Relaxed structures: SrInP

In SrInP, one In atom in 9 was replaced by Zn or Tl. All runs used one cell of 27 atoms, in which the atoms and the lattice relaxed.

SrInP (P3m1), relaxed in r2SCAN (our DFT code):
{"group": "P3m1", "cell": {"a": 4.182, "c": 5.679}, "sites": [["In", "1c", "2/3", "1/3", 0.5363], ["P", "1b", "1/3", "2/3", 0.3126], ["Sr", "1a", 0, 0, 0.0003]]}

SrInP (P3m1), relaxed in PBEsol (our DFT code):
{"group": "P3m1", "cell": {"a": 4.137, "c": 5.601}, "sites": [["In", "1c", "2/3", "1/3", 0.4627], ["P", "1b", "1/3", "2/3", 0.688], ["Sr", "1a", 0, 0, 0]]}

SrInP (P3m1), relaxed in PBEsol+D3 (SIESTA):
{"group": "P3m1", "cell": {"a": 4.137, "c": 5.515}, "sites": [["In", "1c", "2/3", "1/3", 0.4571], ["P", "1b", "1/3", "2/3", 0.6872], ["Sr", "1a", 0, 0, 0.0065]]}

Zn substituting for In in SrInP (P3m1), 1 in 9, relaxed in r2SCAN (our DFT code):
{"group": "R3m", "cell": {"a": 12.542, "c": 16.619}, "sites": [["In", "3a", 0, 0, 0.3713], ["In", "3a", 0, 0, 0.7152], ["In", "18c", 0.0096, 0.3347, 0.3758], ["P", "9b", 0.219, 0.1095, 0.1051], ["P", "9b", 0.2198, 0.1099, 0.7921], ["P", "9b", 0.2202, 0.1101, 0.4482], ["Sr", "9b", 0.1098, 0.2195, 0.5578], ["Sr", "9b", 0.11, 0.555, 0.5666], ["Sr", "9b", 0.1105, 0.221, 0.2153], ["Zn", "3a", 0, 0, 0.0559]]}

Zn substituting for In in SrInP (P3m1), 1 in 9, relaxed in PBEsol (our DFT code):
{"group": "R3m", "cell": {"a": 12.403, "c": 16.356}, "sites": [["In", "3a", 0, 0, 0.3686], ["In", "3a", 0, 0, 0.7167], ["In", "18c", 0.014, 0.3369, 0.3754], ["P", "9b", 0.2184, 0.1092, 0.7958], ["P", "9b", 0.2194, 0.1097, 0.1031], ["P", "9b", 0.2202, 0.1101, 0.4463], ["Sr", "9b", 0.109, 0.2179, 0.5572], ["Sr", "9b", 0.109, 0.5545, 0.5704], ["Sr", "9b", 0.1105, 0.2211, 0.2133], ["Zn", "3a", 0, 0, 0.0562]]}

Zn substituting for In in SrInP (P3m1), 1 in 9, relaxed in PBEsol+D3 (SIESTA):
{"group": "R3m", "cell": {"a": 12.39, "c": 16.024}, "sites": [["In", "3a", 0, 0, 0.3561], ["In", "3a", 0, 0, 0.7169], ["In", "18c", 0.0283, 0.3561, 0.3736], ["P", "9b", 0.212, 0.106, 0.8059], ["P", "9b", 0.2199, 0.11, 0.1071], ["P", "9b", 0.2206, 0.4412, 0.0966], ["Sr", "9b", 0.1052, 0.2103, 0.5477], ["Sr", "9b", 0.1069, 0.5534, 0.8814], ["Sr", "9b", 0.1071, 0.5535, 0.587], ["Zn", "3a", 0, 0, 0.0607]]}

Tl substituting for In in SrInP (P3m1), 1 in 9, relaxed in r2SCAN (our DFT code):
{"group": "R3m", "cell": {"a": 12.592, "c": 16.967}, "sites": [["In", "3a", 0, 0, 0.3756], ["In", "3a", 0, 0, 0.7122], ["In", "18c", 0.0032, 0.3342, 0.3772], ["P", "9b", 0.2205, 0.4409, 0.7838], ["P", "9b", 0.2213, 0.1107, 0.7875], ["P", "9b", 0.2216, 0.1108, 0.4508], ["Sr", "9b", 0.1082, 0.5541, 0.5569], ["Sr", "9b", 0.1106, 0.2213, 0.5561], ["Sr", "9b", 0.1108, 0.2217, 0.2199], ["Tl", "3a", 0, 0, 0.0366]]}

Tl substituting for In in SrInP (P3m1), 1 in 9, relaxed in PBEsol (our DFT code):
{"group": "R3m", "cell": {"a": 12.455, "c": 16.726}, "sites": [["In", "3a", 0, 0, 0.3749], ["In", "3a", 0, 0, 0.7121], ["In", "18c", 0.0039, 0.3344, 0.3768], ["P", "9b", 0.2205, 0.4409, 0.7836], ["P", "9b", 0.2211, 0.1106, 0.7882], ["P", "9b", 0.2215, 0.1108, 0.4507], ["Sr", "9b", 0.1083, 0.5541, 0.5575], ["Sr", "9b", 0.1106, 0.2211, 0.5562], ["Sr", "9b", 0.1109, 0.2217, 0.2197], ["Tl", "3a", 0, 0, 0.0369]]}

Tl substituting for In in SrInP (P3m1), 1 in 9, relaxed in PBEsol+D3 (SIESTA):
{"group": "R3m", "cell": {"a": 12.461, "c": 16.425}, "sites": [["In", "3a", 0, 0, 0.3708], ["In", "3a", 0, 0, 0.7131], ["In", "18c", 0.0086, 0.3349, 0.3749], ["P", "9b", 0.2195, 0.4391, 0.7804], ["P", "9b", 0.2202, 0.1101, 0.7919], ["P", "9b", 0.2206, 0.1103, 0.4493], ["Sr", "9b", 0.1055, 0.5527, 0.5623], ["Sr", "9b", 0.1099, 0.2199, 0.5592], ["Sr", "9b", 0.1107, 0.2214, 0.2187], ["Tl", "3a", 0, 0, 0.0336]]}
